Trigonal Ag3HF2 from first principles

Ag3HF2 was derived from Na3HF2 (P-3m1) by replacing Na by Ag.

r2SCAN: meta-GGA DFT (our DFT code), gave the structure
PBEsol: plane-wave DFT (VASP), relaxed for itself
RPA@r2SCAN: random-phase approximation (VASP), at the r2SCAN geometry
PET-MAD-S 1.6: machine-learned potential, relaxed for itself

Computing times, on virtual CPUs of a shared AMD EPYC server
Method | k-points | One run
r2SCAN (our DFT code) | 13×13×5 | 41 s on 1 CPU
r2SCAN (VASP) | 13×13×5 | not given
PBEsol (VASP) | 13×13×5 | not given
LAK (VASP) | 13×13×5 | not given
MS0 (VASP) | 13×13×5 | not given
HSE06 (our DFT code) | 12×12×5 | 32 s on 6 CPUs
RPA@r2SCAN (VASP) | n/a | not given
PET-MAD-S 1.6 | n/a | under 1 s on 1 CPU
One run is the wall time to compute the 6-atom cell from scratch, at fixed geometry with those k-points, plus any analysis of its bands, orbitals and charges, which differs between methods. The RPA's time for a cell covers about twenty starts of its program, on the primitive cell and several k-meshes, which count as one run.

A machine-learned potential finds that this structure, once disturbed, distorts and gains at least 27 meV per atom. The RPA's numerical error is about 5 meV per atom in a crystal with a clear gap and 15 in one without, or at times three times that, so it doesn't resolve smaller differences. The density of states is a broadened average over interpolated bands, and can be 20% or more from the value at the Fermi level itself.

Trigonal, P-3m1 (No. 164), with a = 3.186 Å, c = 8.833 Å
H 1b (0, 0, 1/2)
F 2d (2/3, 1/3, 0.187)
Ag 1a (0, 0, 0), 2d (1/3, 2/3, 0.378)

Property | r2SCAN | PBEsol | RPA@r2SCAN | PET-MAD-S 1.6
Formation energy (eV/atom) | −0.718 | −0.575 | −0.598 | −0.743
Volume per atom (Å³) | 12.94 | 12.38 | n/a | 12.76
Bulk modulus (GPa) | n/a | n/a | n/a | 78
Density of states at E_F (states/eV per atom) | 0.07 | 0.10 | n/a | n/a
Highest phonon at Γ (cm⁻¹) | n/a | 477 | n/a | 464

It has no band gap in r2SCAN. LDA in our DFT code disagrees on the bulk modulus, giving 111 GPa.

At 0 K, PBEsol finds no imaginary vibration at the zone centre, though PET-MAD-S 1.6 finds it unstable, with imaginary vibration at the zone centre (down to 211i cm⁻¹).